Relaxed structures: Ga5AlP3As3

In Ga5AlP3As3, one Ga atom in 15 (site 1 of 5) was replaced by Zn, Sn or Hg. All runs used one cell of 36 atoms, in which the atoms and the lattice relaxed.

Ga5AlP3As3 (P3m1), relaxed in r2SCAN+rVV10+SOC (our DFT code):
{"group": "P3m1", "cell": {"a": 3.922, "c": 19.208}, "sites": [["Al", "1a", 0, 0, 0.4976], ["As", "1a", 0, 0, 0.1292], ["As", "1b", "1/3", "2/3", 0.9583], ["As", "1c", "2/3", "1/3", 0.7874], ["Ga", "1a", 0, 0, 0.0023], ["Ga", "1b", "1/3", "2/3", 0.3352], ["Ga", "1b", "1/3", "2/3", 0.8313], ["Ga", "1c", "2/3", "1/3", 0.1733], ["Ga", "1c", "2/3", "1/3", 0.6603], ["P", "1a", 0, 0, 0.6209], ["P", "1b", "1/3", "2/3", 0.4584], ["P", "1c", "2/3", "1/3", 0.2958]]}

Ga5AlP3As3 (P3m1), relaxed in HSE06 (our DFT code):
{"group": "P3m1", "cell": {"a": 3.942, "c": 19.31}, "sites": [["Al", "1a", 0, 0, 0.5024], ["As", "1a", 0, 0, 0.8706], ["As", "1b", "1/3", "2/3", 0.0418], ["As", "1c", "2/3", "1/3", 0.213], ["Ga", "1a", 0, 0, 0.9977], ["Ga", "1b", "1/3", "2/3", 0.1689], ["Ga", "1b", "1/3", "2/3", 0.6644], ["Ga", "1c", "2/3", "1/3", 0.3402], ["Ga", "1c", "2/3", "1/3", 0.8264], ["P", "1a", 0, 0, 0.3796], ["P", "1b", "1/3", "2/3", 0.5413], ["P", "1c", "2/3", "1/3", 0.7038]]}

Zn substituting for Ga (site 1 of 5) in Ga5AlP3As3 (P3m1), 1 in 15, relaxed in r2SCAN (our DFT code):
{"group": "P31m", "cell": {"a": 6.798, "c": 19.304}, "sites": [["Al", "1a", 0, 0, 0.4976], ["Al", "2b", "1/3", "2/3", 0.4976], ["As", "1a", 0, 0, 0.1286], ["As", "2b", "1/3", "2/3", 0.1287], ["As", "3c", 0, 0.3322, 0.7868], ["As", "3c", 0, 0.6695, 0.9578], ["Ga", "2b", "1/3", "2/3", 0.0016], ["Ga", "3c", 0, 0.3309, 0.1738], ["Ga", "3c", 0, 0.3331, 0.66], ["Ga", "3c", 0, 0.665, 0.8321], ["Ga", "3c", 0, 0.667, 0.3355], ["P", "1a", 0, 0, 0.6204], ["P", "2b", "1/3", "2/3", 0.6206], ["P", "3c", 0, 0.334, 0.2962], ["P", "3c", 0, 0.6668, 0.4586], ["Zn", "1a", 0, 0, 0.0039]]}

Zn substituting for Ga (site 1 of 5) in Ga5AlP3As3 (P3m1), 1 in 15, relaxed in PBEsol (our DFT code):
{"group": "P31m", "cell": {"a": 6.785, "c": 19.264}, "sites": [["Al", "1a", 0, 0, 0.4975], ["Al", "2b", "1/3", "2/3", 0.4976], ["As", "1a", 0, 0, 0.1284], ["As", "2b", "1/3", "2/3", 0.1287], ["As", "3c", 0, 0.332, 0.7866], ["As", "3c", 0, 0.6707, 0.958], ["Ga", "2b", "1/3", "2/3", 0.0015], ["Ga", "3c", 0, 0.3309, 0.174], ["Ga", "3c", 0, 0.3331, 0.6598], ["Ga", "3c", 0, 0.6648, 0.8321], ["Ga", "3c", 0, 0.6671, 0.3355], ["P", "1a", 0, 0, 0.6204], ["P", "2b", "1/3", "2/3", 0.6206], ["P", "3c", 0, 0.334, 0.2964], ["P", "3c", 0, 0.6668, 0.4585], ["Zn", "1a", 0, 0, 0.004]]}

Zn substituting for Ga (site 1 of 5) in Ga5AlP3As3 (P3m1), 1 in 15, relaxed in r2SCAN+rVV10+SOC (our DFT code):
{"group": "P31m", "cell": {"a": 6.778, "c": 19.239}, "sites": [["Al", "1a", 0, 0, 0.4976], ["Al", "2b", "1/3", "2/3", 0.4976], ["As", "1a", 0, 0, 0.1285], ["As", "2b", "1/3", "2/3", 0.1286], ["As", "3c", 0, 0.3321, 0.787], ["As", "3c", 0, 0.6696, 0.9579], ["Ga", "2b", "1/3", "2/3", 0.0015], ["Ga", "3c", 0, 0.331, 0.1736], ["Ga", "3c", 0, 0.3331, 0.6602], ["Ga", "3c", 0, 0.665, 0.8322], ["Ga", "3c", 0, 0.6671, 0.3353], ["P", "1a", 0, 0, 0.6206], ["P", "2b", "1/3", "2/3", 0.6208], ["P", "3c", 0, 0.334, 0.2961], ["P", "3c", 0, 0.6668, 0.4585], ["Zn", "1a", 0, 0, 0.0038]]}

Zn substituting for Ga (site 1 of 5) in Ga5AlP3As3 (P3m1), 1 in 15, relaxed in HSE06 (our DFT code):
{"group": "P31m", "cell": {"a": 6.81, "c": 19.381}, "sites": [["Al", "1a", 0, 0, 0.4976], ["Al", "2b", "1/3", "2/3", 0.4976], ["As", "1a", 0, 0, 0.1295], ["As", "2b", "1/3", "2/3", 0.1291], ["As", "3c", 0, 0.332, 0.7862], ["As", "3c", 0, 0.6687, 0.9571], ["Ga", "2b", "1/3", "2/3", 0.0023], ["Ga", "3c", 0, 0.3311, 0.1745], ["Ga", "3c", 0, 0.3331, 0.6594], ["Ga", "3c", 0, 0.6648, 0.8314], ["Ga", "3c", 0, 0.6671, 0.336], ["P", "1a", 0, 0, 0.6199], ["P", "2b", "1/3", "2/3", 0.6201], ["P", "3c", 0, 0.3342, 0.2967], ["P", "3c", 0, 0.6668, 0.4588], ["Zn", "1a", 0, 0, 0.0048]]}

Sn substituting for Ga (site 1 of 5) in Ga5AlP3As3 (P3m1), 1 in 15, relaxed in r2SCAN (our DFT code):
{"group": "P31m", "cell": {"a": 6.853, "c": 19.403}, "sites": [["Al", "1a", 0, 0, 0.497], ["Al", "2b", "1/3", "2/3", 0.497], ["As", "1a", 0, 0, 0.1388], ["As", "2b", "1/3", "2/3", 0.1311], ["As", "3c", 0, 0.3325, 0.7847], ["As", "3c", 0, 0.6481, 0.9545], ["Ga", "2b", "1/3", "2/3", 0.005], ["Ga", "3c", 0, 0.3329, 0.6571], ["Ga", "3c", 0, 0.3391, 0.1774], ["Ga", "3c", 0, 0.6655, 0.8269], ["Ga", "3c", 0, 0.667, 0.337], ["P", "1a", 0, 0, 0.6193], ["P", "2b", "1/3", "2/3", 0.6196], ["P", "3c", 0, 0.3343, 0.2984], ["P", "3c", 0, 0.6668, 0.4592], ["Sn", "1a", 0, 0, 0.0041]]}

Sn substituting for Ga (site 1 of 5) in Ga5AlP3As3 (P3m1), 1 in 15, relaxed in PBEsol (our DFT code):
{"group": "P31m", "cell": {"a": 6.841, "c": 19.357}, "sites": [["Al", "1a", 0, 0, 0.4969], ["Al", "2b", "1/3", "2/3", 0.4969], ["As", "1a", 0, 0, 0.1389], ["As", "2b", "1/3", "2/3", 0.1314], ["As", "3c", 0, 0.3327, 0.7844], ["As", "3c", 0, 0.6476, 0.9543], ["Ga", "2b", "1/3", "2/3", 0.0053], ["Ga", "3c", 0, 0.3329, 0.6568], ["Ga", "3c", 0, 0.3391, 0.1777], ["Ga", "3c", 0, 0.6658, 0.8266], ["Ga", "3c", 0, 0.667, 0.337], ["P", "1a", 0, 0, 0.6193], ["P", "2b", "1/3", "2/3", 0.6196], ["P", "3c", 0, 0.3342, 0.2987], ["P", "3c", 0, 0.6668, 0.4593], ["Sn", "1a", 0, 0, 0.004]]}

Sn substituting for Ga (site 1 of 5) in Ga5AlP3As3 (P3m1), 1 in 15, relaxed in r2SCAN+rVV10+SOC (our DFT code):
{"group": "P31m", "cell": {"a": 6.832, "c": 19.34}, "sites": [["Al", "1a", 0, 0, 0.497], ["Al", "2b", "1/3", "2/3", 0.4971], ["As", "1a", 0, 0, 0.1388], ["As", "2b", "1/3", "2/3", 0.131], ["As", "3c", 0, 0.3325, 0.7848], ["As", "3c", 0, 0.6479, 0.9544], ["Ga", "2b", "1/3", "2/3", 0.005], ["Ga", "3c", 0, 0.3329, 0.6573], ["Ga", "3c", 0, 0.3391, 0.1773], ["Ga", "3c", 0, 0.6655, 0.827], ["Ga", "3c", 0, 0.6671, 0.3368], ["P", "1a", 0, 0, 0.6195], ["P", "2b", "1/3", "2/3", 0.6198], ["P", "3c", 0, 0.3344, 0.2983], ["P", "3c", 0, 0.6668, 0.4591], ["Sn", "1a", 0, 0, 0.0041]]}

Sn substituting for Ga (site 1 of 5) in Ga5AlP3As3 (P3m1), 1 in 15, relaxed in HSE06 (VASP):
{"group": "P31m", "cell": {"a": 6.864, "c": 19.416}, "sites": [["Al", "1a", 0, 0, 0.4969], ["Al", "2b", "1/3", "2/3", 0.497], ["As", "1a", 0, 0, 0.1393], ["As", "2b", "1/3", "2/3", 0.131], ["As", "3c", 0, 0.3321, 0.7845], ["As", "3c", 0, 0.6475, 0.9544], ["Ga", "2b", "1/3", "2/3", 0.0044], ["Ga", "3c", 0, 0.3326, 0.6569], ["Ga", "3c", 0, 0.3386, 0.1776], ["Ga", "3c", 0, 0.6649, 0.8269], ["Ga", "3c", 0, 0.6673, 0.3371], ["P", "1a", 0, 0, 0.6189], ["P", "2b", "1/3", "2/3", 0.6194], ["P", "3c", 0, 0.3346, 0.2988], ["P", "3c", 0, 0.6669, 0.4594], ["Sn", "1a", 0, 0, 0.0038]]}

Hg substituting for Ga (site 1 of 5) in Ga5AlP3As3 (P3m1), 1 in 15, relaxed in r2SCAN (our DFT code):
{"group": "P31m", "cell": {"a": 6.822, "c": 19.425}, "sites": [["Al", "1a", 0, 0, 0.4974], ["Al", "2b", "1/3", "2/3", 0.4976], ["As", "1a", 0, 0, 0.1373], ["As", "2b", "1/3", "2/3", 0.1295], ["As", "3c", 0, 0.3306, 0.7849], ["As", "3c", 0, 0.6521, 0.9543], ["Ga", "2b", "1/3", "2/3", 0.0027], ["Ga", "3c", 0, 0.3324, 0.6587], ["Ga", "3c", 0, 0.335, 0.1761], ["Ga", "3c", 0, 0.6629, 0.8291], ["Ga", "3c", 0, 0.6675, 0.3368], ["Hg", "1a", 0, 0, 0.0062], ["P", "1a", 0, 0, 0.6193], ["P", "2b", "1/3", "2/3", 0.6199], ["P", "3c", 0, 0.3355, 0.2979], ["P", "3c", 0, 0.667, 0.4591]]}

Hg substituting for Ga (site 1 of 5) in Ga5AlP3As3 (P3m1), 1 in 15, relaxed in PBEsol (our DFT code):
{"group": "P31m", "cell": {"a": 6.808, "c": 19.385}, "sites": [["Al", "1a", 0, 0, 0.4974], ["Al", "2b", "1/3", "2/3", 0.4976], ["As", "1a", 0, 0, 0.1368], ["As", "2b", "1/3", "2/3", 0.1296], ["As", "3c", 0, 0.3304, 0.7847], ["As", "3c", 0, 0.6533, 0.9544], ["Ga", "2b", "1/3", "2/3", 0.0028], ["Ga", "3c", 0, 0.3324, 0.6585], ["Ga", "3c", 0, 0.3349, 0.1763], ["Ga", "3c", 0, 0.6627, 0.8291], ["Ga", "3c", 0, 0.6676, 0.3367], ["Hg", "1a", 0, 0, 0.0059], ["P", "1a", 0, 0, 0.6193], ["P", "2b", "1/3", "2/3", 0.62], ["P", "3c", 0, 0.3354, 0.2981], ["P", "3c", 0, 0.667, 0.459]]}

Hg substituting for Ga (site 1 of 5) in Ga5AlP3As3 (P3m1), 1 in 15, relaxed in r2SCAN+rVV10+SOC (our DFT code):
{"group": "P31m", "cell": {"a": 6.8, "c": 19.352}, "sites": [["Al", "1a", 0, 0, 0.4975], ["Al", "2b", "1/3", "2/3", 0.4976], ["As", "1a", 0, 0, 0.1367], ["As", "2b", "1/3", "2/3", 0.1294], ["As", "3c", 0, 0.3306, 0.7851], ["As", "3c", 0, 0.6529, 0.9545], ["Ga", "2b", "1/3", "2/3", 0.0027], ["Ga", "3c", 0, 0.3324, 0.6589], ["Ga", "3c", 0, 0.3349, 0.1758], ["Ga", "3c", 0, 0.663, 0.8294], ["Ga", "3c", 0, 0.6676, 0.3365], ["Hg", "1a", 0, 0, 0.0057], ["P", "1a", 0, 0, 0.6196], ["P", "2b", "1/3", "2/3", 0.6202], ["P", "3c", 0, 0.3354, 0.2977], ["P", "3c", 0, 0.667, 0.459]]}

Hg substituting for Ga (site 1 of 5) in Ga5AlP3As3 (P3m1), 1 in 15, relaxed in HSE06 (our DFT code):
{"group": "P31m", "cell": {"a": 6.832, "c": 19.486}, "sites": [["Al", "1a", 0, 0, 0.4975], ["Al", "2b", "1/3", "2/3", 0.4976], ["As", "1a", 0, 0, 0.1372], ["As", "2b", "1/3", "2/3", 0.13], ["As", "3c", 0, 0.3306, 0.7845], ["As", "3c", 0, 0.6528, 0.954], ["Ga", "2b", "1/3", "2/3", 0.0033], ["Ga", "3c", 0, 0.3325, 0.6582], ["Ga", "3c", 0, 0.3347, 0.1765], ["Ga", "3c", 0, 0.6629, 0.8287], ["Ga", "3c", 0, 0.6675, 0.3371], ["Hg", "1a", 0, 0, 0.0064], ["P", "1a", 0, 0, 0.619], ["P", "2b", "1/3", "2/3", 0.6195], ["P", "3c", 0, 0.3355, 0.2982], ["P", "3c", 0, 0.667, 0.4592]]}
